Relaxed structures: MnFe2CoNi

A uniaxial stress strained MnFe2CoNi along [010]. Positive strain is tensile. Indices refer to the conventional cell of the ordered crystal (Fmm2). The atoms and the rest of the lattice relaxed, so that the only stress is the imposed one.

MnFe2CoNi (Fmm2), -1% uniaxial strain along [010], spin-polarized, relaxed in PBEsol:
{"group": "Fmm2", "cell": {"a": 2.87, "b": 3.825, "c": 19.412}, "sites": [["Co", "4a", 0, 0, 0.2009], ["Fe", "4a", 0, 0, 0.3991], ["Fe", "4a", 0, 0, 0.6005], ["Mn", "4a", 0, 0, 0.9995], ["Ni", "4a", 0, 0, 0.8001]]}

MnFe2CoNi (Fmm2), +1% uniaxial strain along [010], spin-polarized, relaxed in PBEsol:
{"group": "Fmm2", "cell": {"a": 2.804, "b": 3.902, "c": 19.568}, "sites": [["Co", "4a", 0, 0, 0.2003], ["Fe", "4a", 0, 0, 0.3995], ["Fe", "4a", 0, 0, 0.6003], ["Mn", "4a", 0, 0, 0.9996], ["Ni", "4a", 0, 0, 0.8002]]}

MnFe2CoNi (Fmm2), +2% uniaxial strain along [010], spin-polarized, relaxed in PBEsol:
{"group": "Fmm2", "cell": {"a": 2.775, "b": 3.941, "c": 19.64}, "sites": [["Co", "4a", 0, 0, 0.2001], ["Fe", "4a", 0, 0, 0.3997], ["Fe", "4a", 0, 0, 0.6002], ["Mn", "4a", 0, 0, 0.9997], ["Ni", "4a", 0, 0, 0.8003]]}

MnFe2CoNi (Fmm2), +2% uniaxial strain along [010], other dimensions held, spin-polarized, relaxed in PBEsol:
{"group": "Fmm2", "cell": {"a": 2.836, "b": 3.941, "c": 19.493}, "sites": [["Co", "4a", 0, 0, 0.2004], ["Fe", "4a", 0, 0, 0.3995], ["Fe", "4a", 0, 0, 0.6004], ["Mn", "4a", 0, 0, 0.9996], ["Ni", "4a", 0, 0, 0.8002]]}
